Relaxed structures: WTiMoS6

One point defect at a time was put into WTiMoS6: Mo-on-Ti antisite; W vacancy. The perfect cell has 36 atoms. Its lattice was held, and the atoms relaxed.

WTiMoS6 (P3m1), relaxed in rev-vdW-DF2 (VASP):
{"group": "P3m1", "cell": {"a": 3.216, "c": 18.136}, "sites": [["Mo", "1c", "2/3", "1/3", 0.3325], ["S", "1a", 0, 0, 0.5809], ["S", "1a", 0, 0, 0.7527], ["S", "1b", "1/3", "2/3", 0.2469], ["S", "1b", "1/3", "2/3", 0.4179], ["S", "1c", "2/3", "1/3", 0.0859], ["S", "1c", "2/3", "1/3", 0.9168], ["Ti", "1a", 0, 0, 0.0016], ["W", "1b", "1/3", "2/3", 0.6668]]}

A neutral Mo-on-Ti antisite in WTiMoS6 (P3m1), 36-atom cell, relaxed in r2SCAN+D3(BJ) (VASP):
{"group": "P3m1", "cell": {"a": 6.435, "c": 18.22}, "sites": [["Mo", "1b", "1/3", "2/3", 0.0009], ["Mo", "1c", "2/3", "1/3", 0.3327], ["Mo", "3d", 0.1667, 0.3334, 0.3327], ["S", "1a", 0, 0, 0.2483], ["S", "1a", 0, 0, 0.4169], ["S", "1b", "1/3", "2/3", 0.5824], ["S", "1b", "1/3", "2/3", 0.7517], ["S", "1c", "2/3", "1/3", 0.0854], ["S", "1c", "2/3", "1/3", 0.9165], ["S", "3d", 0, 0.5, 0.4169], ["S", "3d", 0.1682, 0.3363, 0.9173], ["S", "3d", 0.1684, 0.3368, 0.0846], ["S", "3d", 0.3332, 0.1666, 0.7516], ["S", "3d", 0.3334, 0.1667, 0.5824], ["S", "3d", 0.5, 0, 0.2482], ["Ti", "3d", 0.3353, 0.1676, 0.0012], ["W", "1a", 0, 0, 0.6669], ["W", "3d", 0, 0.5, 0.667]]}

A neutral Mo-on-Ti antisite in WTiMoS6 (P3m1), 36-atom cell, relaxed in rev-vdW-DF2 (VASP):
{"group": "P3m1", "cell": {"a": 6.432, "c": 18.136}, "sites": [["Mo", "1b", "1/3", "2/3", 0.0009], ["Mo", "1c", "2/3", "1/3", 0.3323], ["Mo", "3d", 0.1667, 0.3334, 0.3323], ["S", "1a", 0, 0, 0.2467], ["S", "1a", 0, 0, 0.4176], ["S", "1b", "1/3", "2/3", 0.5815], ["S", "1b", "1/3", "2/3", 0.7534], ["S", "1c", "2/3", "1/3", 0.0866], ["S", "1c", "2/3", "1/3", 0.9152], ["S", "3d", 0, 0.5, 0.4177], ["S", "3d", 0.1677, 0.3353, 0.9162], ["S", "3d", 0.1678, 0.3356, 0.0857], ["S", "3d", 0.3332, 0.1666, 0.7534], ["S", "3d", 0.3334, 0.1667, 0.5815], ["S", "3d", 0.5, 0, 0.2466], ["Ti", "3d", 0.3359, 0.168, 0.0012], ["W", "1a", 0, 0, 0.6674], ["W", "3d", 0, 0.5, 0.6675]]}

A neutral W vacancy in WTiMoS6 (P3m1), 36-atom cell, relaxed in r2SCAN+D3(BJ) (VASP):
{"group": "P3m1", "cell": {"a": 6.435, "c": 18.22}, "sites": [["Mo", "1c", "2/3", "1/3", 0.3332], ["Mo", "3d", 0.1667, 0.3334, 0.333], ["S", "1a", 0, 0, 0.2486], ["S", "1a", 0, 0, 0.4174], ["S", "1b", "1/3", "2/3", 0.5865], ["S", "1b", "1/3", "2/3", 0.7499], ["S", "1c", "2/3", "1/3", 0.0835], ["S", "1c", "2/3", "1/3", 0.9164], ["S", "3d", 0.0002, 0.5001, 0.4174], ["S", "3d", 0.1666, 0.3331, 0.0836], ["S", "3d", 0.1669, 0.3337, 0.9165], ["S", "3d", 0.3386, 0.1693, 0.7519], ["S", "3d", 0.3441, 0.172, 0.5821], ["S", "3d", 0.5001, 0.0002, 0.2487], ["Ti", "1b", "1/3", "2/3", 0.0006], ["Ti", "3d", 0.3334, 0.1667, 0.0002], ["W", "3d", 0.5089, 0.0178, 0.6683]]}

A neutral W vacancy in WTiMoS6 (P3m1), 36-atom cell, relaxed in rev-vdW-DF2 (VASP):
{"group": "P3m1", "cell": {"a": 6.432, "c": 18.136}, "sites": [["Mo", "1c", "2/3", "1/3", 0.3332], ["Mo", "3d", 0.1667, 0.3334, 0.333], ["S", "1a", 0, 0, 0.2474], ["S", "1a", 0, 0, 0.4185], ["S", "1b", "1/3", "2/3", 0.5856], ["S", "1b", "1/3", "2/3", 0.7524], ["S", "1c", "2/3", "1/3", 0.0838], ["S", "1c", "2/3", "1/3", 0.9145], ["S", "3d", 0.0002, 0.5001, 0.4186], ["S", "3d", 0.1664, 0.3328, 0.0843], ["S", "3d", 0.1671, 0.3341, 0.9151], ["S", "3d", 0.3358, 0.1679, 0.7531], ["S", "3d", 0.3436, 0.1718, 0.5815], ["S", "3d", 0.5001, 0.0002, 0.2474], ["Ti", "1b", "1/3", "2/3", 0.0007], ["Ti", "3d", 0.3334, 0.1667, 0.9996], ["W", "3d", 0.5072, 0.0143, 0.669]]}
